Relaxed structures: Cu2HgSnS2Se2

In Cu2HgSnS2Se2, one S atom in 8 was replaced by P, Cl or Br. All runs used one cell of 32 atoms, in which the atoms and the lattice relaxed.

Cu2HgSnS2Se2 (C2), relaxed in r2SCAN+D3(BJ):
{"group": "C2", "cell": {"a": 12.473, "b": 5.688, "c": 5.7, "beta": 116.78}, "sites": [["Cu", "4c", 0.25, 0.9984, 0.279], ["Hg", "2a", 0, 0.496, 0], ["S", "4c", 0.139, 0.2435, 0.3966], ["Se", "4c", 0.1448, 0.7607, 0.8854], ["Sn", "2b", 0, 0.0118, 0.5]]}

Cu2HgSnS2Se2 (C2), relaxed in HSE06:
{"group": "C2", "cell": {"a": 12.57, "b": 5.731, "c": 5.747, "beta": 116.61}, "sites": [["Cu", "4c", 0.249, 0.4995, 0.7191], ["Hg", "2a", 0, 0.4961, 0], ["S", "4c", 0.1341, 0.2418, 0.3936], ["Se", "4c", 0.1414, 0.7625, 0.8815], ["Sn", "2b", 0, 0.0093, 0.5]]}

P substituting for S in Cu2HgSnS2Se2 (C2), 1 in 8, relaxed in r2SCAN:
32
Lattice="-2.557 5.6777 5.0797 -2.5668 -5.7274 5.1302 12.5823 0.0108 0.0394" pbc="T T T"
Hg 6.276 -0.208 0.215
Cu 2.466 0.018 1.449
S 0.722 1.383 2.012
P 7.134 -1.46 2.114
Sn 5.071 -2.756 2.577
Sn 11.297 0.067 2.585
S 2.996 -1.482 3.083
S 9.306 1.428 3.097
Cu 1.294 -2.868 3.689
Cu 7.6 0.022 3.719
Cu 1.334 2.827 3.669
Se 5.731 -4.264 4.546
Se -0.475 -1.383 4.515
Se 5.799 1.466 4.525
Se -0.411 4.323 4.515
Hg 3.673 -0.079 5.131
Hg -2.516 2.819 5.107
Hg 10.002 -2.891 5.154
Se 1.624 -4.224 5.689
Se 7.895 -1.373 5.729
Se 1.612 1.477 5.701
Se 7.938 4.329 5.673
Cu 6.137 -2.903 6.517
Cu -0.124 -0.023 6.533
Cu 6.187 2.818 6.533
S -1.843 1.349 7.124
S 4.449 -1.493 7.162
Sn 2.426 -2.807 7.669
Sn -3.837 0.007 7.676
S 0.433 -1.471 8.187
S 6.727 1.343 8.201
Cu 4.975 0.005 8.812

P substituting for S in Cu2HgSnS2Se2 (C2), 1 in 8, relaxed in PBEsol:
32
Lattice="-2.536 5.6262 5.0344 -2.5461 -5.6706 5.0788 12.5207 0.0112 0.0596" pbc="T T T"
Cu 2.449 0.01 1.441
S 0.744 1.381 1.992
P 7.126 -1.423 2.093
Sn 5.053 -2.715 2.55
Sn 11.245 0.07 2.586
S 2.966 -1.459 3.07
S 9.244 1.436 3.088
Cu 1.33 2.795 3.646
Cu 1.29 -2.843 3.659
Cu 7.582 0.038 3.709
Se 5.722 -4.229 4.527
Se -0.452 -1.387 4.497
Se 5.789 1.438 4.518
Se -0.387 4.268 4.498
Hg 9.96 -2.868 5.126
Hg 3.67 -0.079 5.096
Hg -2.498 2.793 5.061
Hg 3.698 5.439 5.234
Se 1.607 -4.198 5.627
Se 1.601 1.449 5.642
Se 7.893 4.279 5.621
Se 7.851 -1.367 5.666
Cu 6.122 -2.866 6.464
Cu -0.12 -0.027 6.474
Cu 6.182 2.79 6.485
S 4.466 -1.462 7.103
S -1.801 1.351 7.054
Sn 2.429 -2.772 7.608
Sn -3.809 0.012 7.605
S 0.417 -1.443 8.129
S 6.681 1.348 8.147
Cu 4.965 0.007 8.748

P substituting for S in Cu2HgSnS2Se2 (C2), 1 in 8, relaxed in r2SCAN+D3(BJ):
32
Lattice="-2.5417 5.6432 5.0478 -2.55 -5.695 5.1015 12.5097 0.0091 0.0424" pbc="T T T"
Cu 2.455 0.019 1.44
S 0.72 1.375 1.998
P 7.099 -1.451 2.107
Sn 5.045 -2.741 2.566
Sn 11.23 0.064 2.573
S 2.979 -1.472 3.066
S 9.253 1.424 3.082
Cu 1.33 2.808 3.648
Cu 1.287 -2.851 3.666
Cu 7.561 0.027 3.705
Se 5.692 -4.248 4.526
Se -0.47 -1.378 4.49
Se 5.765 1.453 4.503
Se -0.403 4.296 4.491
Hg 9.945 -2.88 5.13
Hg 3.652 -0.086 5.107
Hg -2.498 2.801 5.079
Hg 3.687 5.428 5.263
Se 7.891 4.3 5.635
Se 1.615 -4.2 5.652
Se 7.847 -1.368 5.693
Se 1.602 1.468 5.665
Cu 6.105 -2.889 6.477
Cu -0.122 -0.023 6.489
Cu 6.158 2.797 6.492
S 4.429 -1.486 7.123
S -1.831 1.339 7.08
Sn 2.415 -2.794 7.627
Sn -3.815 0.002 7.633
S 0.431 -1.46 8.138
S 6.687 1.334 8.155
Cu 4.946 0.004 8.765

P substituting for S in Cu2HgSnS2Se2 (C2), 1 in 8, relaxed in HSE06:
32
Lattice="-2.5559 5.6742 5.0789 -2.577 -5.7539 5.1573 12.6436 0.0232 0.0591" pbc="T T T"
Hg 6.315 -0.158 0.203
Cu 2.484 0.024 1.457
S 0.675 1.372 2
P 7.125 -1.452 2.106
Sn 5.094 -2.775 2.608
Sn -1.281 0.032 2.56
S 3.053 -1.494 3.112
S 9.403 1.418 3.133
Cu 1.311 -2.877 3.702
Cu 7.644 0.037 3.745
Cu 1.349 2.83 3.667
Se -0.498 -1.395 4.52
Se 5.791 1.455 4.544
Se -0.436 4.322 4.501
Se 5.747 -4.271 4.562
Hg -2.516 2.808 5.114
Hg 10.058 -2.892 5.195
Hg 3.66 -0.113 5.17
Se 1.654 -4.239 5.74
Se 1.651 1.479 5.732
Se 8.019 4.337 5.709
Se 7.967 -1.376 5.778
Cu 6.184 -2.916 6.553
Cu -0.097 -0.03 6.561
Cu 6.248 2.831 6.558
S -1.887 1.32 7.128
S 4.429 -1.529 7.189
Sn 2.443 -2.845 7.712
Sn -3.838 -0.026 7.698
S 0.49 -1.505 8.236
S 6.824 1.331 8.248
Cu 5.019 -0.004 8.84

Cl substituting for S in Cu2HgSnS2Se2 (C2), 1 in 8, relaxed in r2SCAN:
32
Lattice="-2.5855 5.7061 5.1167 -2.649 -5.718 5.098 12.7674 0.0706 -0.004" pbc="T T T"
Cu 2.361 -0.074 1.506
Cl 7.471 -1.244 1.974
S 0.694 1.387 2.021
Sn 5.003 -2.586 2.411
Sn -1.308 0.058 2.56
S 9.506 1.534 3.087
S 2.832 -1.522 3.175
Cu 1.289 2.765 3.74
Cu 1.189 -2.95 3.781
Cu 7.849 0.242 3.867
Se 5.902 -4.114 4.436
Se -0.543 -1.407 4.546
Se 5.884 1.484 4.54
Se -0.404 4.348 4.544
Hg 10.091 -2.822 5.082
Hg 3.688 0.029 5.052
Hg -2.505 2.843 5.162
Se 8.136 4.431 5.642
Se 7.979 -1.321 5.699
Se 1.52 1.393 5.731
Se 1.55 -4.316 5.795
Cu 6.548 2.82 6.445
Cu 6.172 -2.817 6.48
Cu -0.204 -0.091 6.582
S 4.465 -1.442 7.115
S -1.907 1.337 7.172
Sn 2.464 -2.772 7.664
Sn 8.83 0.098 7.67
S 0.374 -1.559 8.245
S 6.807 1.415 8.179
Cu 5.031 0.072 8.722
Hg 1.113 0.297 9.846

Cl substituting for S in Cu2HgSnS2Se2 (C2), 1 in 8, relaxed in PBEsol:
32
Lattice="-2.5639 5.66 5.0792 -2.6168 -5.6739 5.0679 12.6468 0.0589 0.0014" pbc="T T T"
Cu 2.349 -0.071 1.486
Cl 7.365 -1.252 1.959
S 0.715 1.389 2
Sn 4.963 -2.597 2.427
Sn -1.292 0.058 2.545
S 9.383 1.511 3.075
S 2.807 -1.489 3.154
Cu 1.27 2.747 3.71
Cu 1.197 -2.929 3.753
Cu 7.756 0.197 3.826
Se 5.865 -4.113 4.451
Se -0.5 -1.399 4.536
Se 5.844 1.455 4.526
Se -0.394 4.304 4.524
Hg 3.672 0.009 5.04
Hg 10.022 -2.808 5.056
Hg -2.496 2.817 5.114
Se 7.9 -1.339 5.647
Se 8.031 4.373 5.594
Se 1.52 -4.289 5.735
Se 1.51 1.379 5.671
Cu 6.455 2.792 6.413
Cu 6.132 -2.802 6.456
Cu -0.191 -0.08 6.542
S 4.461 -1.42 7.071
S -1.857 1.35 7.11
Sn 2.447 -2.753 7.615
Sn 8.752 0.097 7.619
S 6.721 1.414 8.139
S 0.345 -1.539 8.184
Cu 4.997 0.058 8.682
Hg 1.093 0.271 9.784

Cl substituting for S in Cu2HgSnS2Se2 (C2), 1 in 8, relaxed in r2SCAN+D3(BJ):
32
Lattice="-2.5752 5.6663 5.0823 -2.6434 -5.6765 5.0593 12.7146 0.0758 -0.0111" pbc="T T T"
Cu 2.341 -0.085 1.505
Cl 7.46 -1.222 1.929
S 0.691 1.379 2.007
Sn 4.976 -2.523 2.37
Sn -1.303 0.056 2.542
S 9.465 1.531 3.058
S 2.803 -1.522 3.172
Cu 1.286 2.738 3.723
Cu 1.169 -2.948 3.772
Cu 7.814 0.233 3.815
Se 5.879 -4.06 4.375
Se -0.542 -1.399 4.524
Se 5.863 1.468 4.499
Se -0.394 4.316 4.516
Hg 10.044 -2.793 5.035
Hg 3.668 0.053 5.008
Hg -2.487 2.825 5.123
Se 7.936 -1.312 5.646
Se 8.107 4.409 5.583
Se 1.503 1.382 5.708
Se 1.533 -4.305 5.766
Cu 6.14 -2.793 6.419
Cu 6.525 2.81 6.382
Cu -0.213 -0.098 6.552
S 4.443 -1.426 7.052
S -1.904 1.328 7.121
Sn 2.448 -2.743 7.603
Sn 8.786 0.103 7.606
S 6.774 1.415 8.113
S 0.367 -1.551 8.205
Cu 5.002 0.085 8.643
Hg 1.114 0.319 9.776

Cl substituting for S in Cu2HgSnS2Se2 (C2), 1 in 8, relaxed in HSE06:
32
Lattice="-2.5946 5.7439 5.1482 -2.6451 -5.7635 5.1445 12.7497 0.0568 -0.0196" pbc="T T T"
Cu 2.371 -0.05 1.489
Cl 7.353 -1.299 1.98
S 0.649 1.397 2.008
Sn 4.99 -2.686 2.463
Sn -1.303 0.053 2.584
S 9.525 1.508 3.117
S 2.895 -1.496 3.188
Cu 1.276 2.804 3.739
Cu 1.21 -2.944 3.775
Cu 7.821 0.217 3.893
Se 5.871 -4.181 4.481
Se 5.832 1.484 4.544
Se -0.444 4.386 4.547
Se -0.566 -1.408 4.551
Hg 10.08 -2.846 5.105
Hg 3.678 -0.016 5.121
Hg -2.526 2.869 5.192
Se 1.558 1.411 5.735
Se 8.118 4.446 5.708
Se 1.577 -4.311 5.826
Se 7.987 -1.339 5.759
Cu 6.168 -2.865 6.541
Cu 6.511 2.809 6.487
Cu -0.195 -0.069 6.606
S 4.412 -1.483 7.161
S -1.949 1.347 7.2
Sn 2.452 -2.818 7.726
Sn -3.932 0.024 7.733
S 6.831 1.393 8.247
S 0.417 -1.558 8.289
Cu 5.018 0.033 8.803
Hg 1.081 0.262 9.935

Br substituting for S in Cu2HgSnS2Se2 (C2), 1 in 8, relaxed in r2SCAN:
32
Lattice="-2.5949 5.7283 5.1327 -2.6475 -5.7334 5.112 12.7884 0.0583 -0.0029" pbc="T T T"
Cu 2.372 -0.058 1.504
Br 7.432 -1.255 1.954
S 0.692 1.392 2.025
Sn 4.959 -2.655 2.449
Sn -1.309 0.06 2.571
S 9.538 1.549 3.101
S 2.823 -1.505 3.183
Cu 1.293 2.78 3.738
Cu 1.181 -2.942 3.777
Cu 7.897 0.3 3.966
Se 5.909 -4.153 4.465
Se 5.881 1.482 4.548
Se -0.561 -1.411 4.554
Se -0.388 4.366 4.564
Hg 10.103 -2.845 5.097
Hg 3.696 0.008 5.086
Hg -2.487 2.861 5.188
Se 8.001 -1.33 5.733
Se 1.524 1.389 5.722
Se 8.167 4.436 5.659
Se 1.544 -4.305 5.798
Cu 6.643 2.761 6.441
Cu 6.18 -2.833 6.498
Cu -0.208 -0.081 6.584
S 4.48 -1.453 7.141
S -1.907 1.345 7.196
Sn 2.467 -2.779 7.683
Sn -3.93 0.026 7.709
S 0.371 -1.558 8.241
S 6.83 1.395 8.211
Cu 5.035 0.064 8.752
Hg 1.075 0.306 9.846

Br substituting for S in Cu2HgSnS2Se2 (C2), 1 in 8, relaxed in PBEsol:
32
Lattice="-2.5697 5.687 5.0987 -2.6115 -5.6921 5.0833 12.6578 0.0465 0.0066" pbc="T T T"
Cu 2.368 -0.05 1.475
Br 7.29 -1.281 1.967
S 0.724 1.398 2.005
Sn 4.897 -2.701 2.472
Sn -1.289 0.065 2.555
S 9.401 1.528 3.089
S 2.811 -1.463 3.156
Cu 1.2 -2.912 3.739
Cu 1.275 2.774 3.705
Cu 7.797 0.26 3.938
Se 5.873 -4.152 4.489
Se -0.512 -1.406 4.541
Se 5.836 1.464 4.543
Se -0.385 4.319 4.553
Hg 10.03 -2.837 5.077
Hg 3.69 -0.017 5.083
Hg -2.488 2.831 5.14
Se 8.046 4.381 5.622
Se 1.521 -4.27 5.731
Se 7.922 -1.349 5.686
Se 1.517 1.375 5.651
Cu 6.534 2.742 6.426
Cu 6.14 -2.811 6.48
Cu -0.193 -0.069 6.535
S 4.474 -1.428 7.11
S -1.847 1.364 7.134
Sn 2.449 -2.761 7.637
Sn -3.879 0.039 7.657
S 0.348 -1.528 8.18
S 6.736 1.398 8.181
Cu 5.003 0.049 8.727
Hg 1.069 0.265 9.811

Br substituting for S in Cu2HgSnS2Se2 (C2), 1 in 8, relaxed in r2SCAN+D3(BJ):
32
Lattice="-2.5799 5.6893 5.0986 -2.6422 -5.6947 5.0733 12.7317 0.0689 -0.0066" pbc="T T T"
Cu 2.354 -0.07 1.505
Br 7.418 -1.224 1.924
S 0.69 1.382 2.012
Sn 4.935 -2.597 2.403
Sn -1.304 0.058 2.553
S 9.498 1.555 3.073
S 2.798 -1.509 3.179
Cu 1.289 2.75 3.722
Cu 1.163 -2.942 3.767
Cu 7.865 0.302 3.922
Se 5.88 -4.096 4.405
Se -0.56 -1.406 4.529
Se 5.86 1.477 4.514
Se -0.374 4.335 4.539
Hg 3.684 0.03 5.04
Hg 10.051 -2.815 5.056
Hg -2.466 2.845 5.151
Se 8.136 4.422 5.604
Se 7.956 -1.315 5.685
Se 1.507 1.37 5.698
Se 1.528 -4.294 5.77
Cu 6.147 -2.804 6.438
Cu 6.618 2.763 6.389
Cu -0.219 -0.093 6.551
S 4.455 -1.434 7.082
S -1.902 1.335 7.145
Sn 2.452 -2.751 7.622
Sn -3.918 0.024 7.655
S 6.794 1.399 8.15
S 0.364 -1.554 8.201
Cu 5.005 0.081 8.677
Hg 1.077 0.326 9.766

Br substituting for S in Cu2HgSnS2Se2 (C2), 1 in 8, relaxed in HSE06:
32
Lattice="-2.6016 5.7659 5.1641 -2.6466 -5.7762 5.1528 12.7758 0.0503 -0.0167" pbc="T T T"
Cu 2.381 -0.035 1.491
Br 7.346 -1.298 1.972
S 0.645 1.403 2.01
Sn 4.939 -2.737 2.476
Sn -1.306 0.057 2.591
S 9.562 1.531 3.129
S 2.883 -1.484 3.2
Cu 1.284 2.813 3.738
Cu 1.199 -2.939 3.775
Cu 7.873 0.282 3.987
Se 5.874 -4.2 4.489
Se -0.585 -1.412 4.556
Se 5.833 1.49 4.553
Se -0.423 4.403 4.57
Hg 10.093 -2.862 5.115
Hg 3.689 -0.03 5.146
Hg -2.508 2.889 5.215
Se 1.557 1.398 5.726
Se 8.154 4.461 5.723
Se 1.575 -4.303 5.83
Se 8.012 -1.338 5.79
Cu 6.178 -2.872 6.547
Cu 6.604 2.765 6.483
Cu -0.203 -0.065 6.608
S 4.426 -1.489 7.184
S -1.949 1.355 7.222
Sn 2.455 -2.82 7.74
Sn -3.925 0.023 7.766
S 0.417 -1.555 8.291
S 6.857 1.381 8.274
Cu 5.022 0.037 8.826
Hg 1.061 0.268 9.948
